Relaxed structures: GeS

In a sheet of GeS, every S atom was replaced by Se or Te. Each began in the structure of GeS, and the atoms and the in-plane lattice relaxed within its symmetry.

A sheet of GeS, relaxed in rVV10 (Quantum ESPRESSO) (doubtful: it relaxed to a cell whose proportions differ from the given one's by over 8%):
4
Lattice="3.6906 0 0 0 4.4325 0 0 0 15.6851" pbc="T T F"
Ge 0.923 1.644 6.554
S 2.768 4.432 6.76
S 0.923 2.215 8.925
Ge 2.768 3.86 9.131

A sheet of GeS, relaxed in LDA (SIESTA):
4
Lattice="3.788 0 0 0 3.9349 0 0 0 15.6851" pbc="T T F"
Ge 0.947 1.588 6.634
S 2.841 3.806 6.675
S 0.947 1.838 9.011
Ge 2.841 3.555 9.051

A sheet of GeSe, relaxed in rVV10 (Quantum ESPRESSO):
4
Lattice="3.9649 0 0 0 4.3584 0 0 0 15.7254" pbc="T T F"
Ge 0.991 1.686 6.618
Se 2.974 4.287 6.581
Se 0.991 2.108 9.145
Ge 2.974 3.865 9.108

A sheet of GeSe, relaxed in LDA (SIESTA):
4
Lattice="3.964 0 0 0 4.085 0 0 0 15.7254" pbc="T T F"
Se 2.973 3.94 6.541
Ge 0.991 1.659 6.661
Ge 2.973 3.702 9.064
Se 0.991 1.897 9.185

A sheet of GeTe, relaxed in rVV10 (Quantum ESPRESSO):
4
Lattice="4.2488 0 0 0 4.4662 0 0 0 15.967" pbc="T T F"
Te 3.187 4.345 6.466
Ge 1.062 1.777 6.759
Ge 3.187 4.01 9.208
Te 1.062 2.112 9.501

A sheet of GeTe, relaxed in LDA (SIESTA):
4
Lattice="4.183 0 0 0 4.249 0 0 0 15.967" pbc="T T F"
Te 3.137 4.072 6.455
Ge 1.046 1.752 6.797
Ge 3.137 3.876 9.17
Te 1.046 1.947 9.512

A sheet of GeSe, held on the lattice of GeS, relaxed in PBEsol (GPAW) (doubtful):
4
Lattice="3.7481 0 0 0 3.9909 0 0 0 15.6851" pbc="T T F"
Se 2.811 3.81 6.486
Ge 0.937 1.66 6.686
Ge 2.811 3.656 9
Se 0.937 1.814 9.199

A sheet of GeSe, held on the lattice of GeS, relaxed in rVV10 (Quantum ESPRESSO) (doubtful: it relaxed to a cell whose proportions differ from the given one's by over 8%):
4
Lattice="3.6913 0 0 0 4.4312 0 0 0 15.6851" pbc="T T F"
Ge 0.923 1.716 6.578
Se 2.768 4.357 6.554
Se 0.923 2.141 9.131
Ge 2.768 3.932 9.108

A sheet of GeSe, held on the lattice of GeS, relaxed in LDA (SIESTA):
4
Lattice="3.7882 0 0 0 3.9339 0 0 0 15.6851" pbc="T T F"
Se 2.841 3.739 6.455
Ge 0.947 1.653 6.676
Ge 2.841 3.62 9.009
Se 0.947 1.772 9.231
